Computed properties of RbLaTi2S6 (P4/mmm)

The starting structure is that of BaTiO3 (Pm-3m), with Ba replaced by equal parts of Rb and La and O replaced by S in one ordered arrangement.

Method
Structure relaxed by PBEsol in the program GPAW. Also run on that structure: SCAN (VASP). Relaxed separately: the machine-learned potential SevenNet-l3i5.

Computing times, on virtual CPUs of a shared server
Method | k-points | One run
PBEsol (GPAW) | 7×7×4 | 4.8 min on 2 CPUs
SCAN (VASP) | 7×7×4 | not given
SevenNet-l3i5 | n/a | under 1 s on 1 CPU
One run is the wall time to compute the 10-atom cell from scratch, at fixed geometry with those k-points, plus any analysis of its bands, orbitals and charges, which differs between methods.

A machine-learned potential finds that this structure, once disturbed, distorts and gains at least 50 meV per atom. The density of states is a broadened average over interpolated bands, and can be 20% or more from the value at the Fermi level itself. The formation energy's elemental references include the S8 molecule.

Structure
data_RbLaTi2S6
_symmetry_space_group_name_H-M 'P4/mmm'
_symmetry_Int_Tables_number 123
_cell_length_a 4.746
_cell_length_b 4.746
_cell_length_c 9.36
_cell_angle_alpha 90
_cell_angle_beta 90
_cell_angle_gamma 90
loop_
_atom_site_label
_atom_site_fract_x
_atom_site_fract_y
_atom_site_fract_z
S1 0 0 0
S2 0 0.5 0.2216
S3 0 0 0.5
Ti1 0 0 0.2509
Rb1 0.5 0.5 0.5
La1 0.5 0.5 0

Properties
Formation energy (eV/atom): PBEsol gives −1.507, SevenNet-l3i5 gives −1.430
Volume per atom (Å³): PBEsol gives 21.08, SevenNet-l3i5 gives 22.18
Density of states at E_F (states/eV per atom): PBEsol gives 0.22, SCAN gives 0.13

It has no band gap in PBEsol, and the states at the Fermi level are mainly S p and Ti d.

Stability
At 0 K, SevenNet-l3i5 finds it unstable, with imaginary vibration at the zone centre (down to 93i cm⁻¹).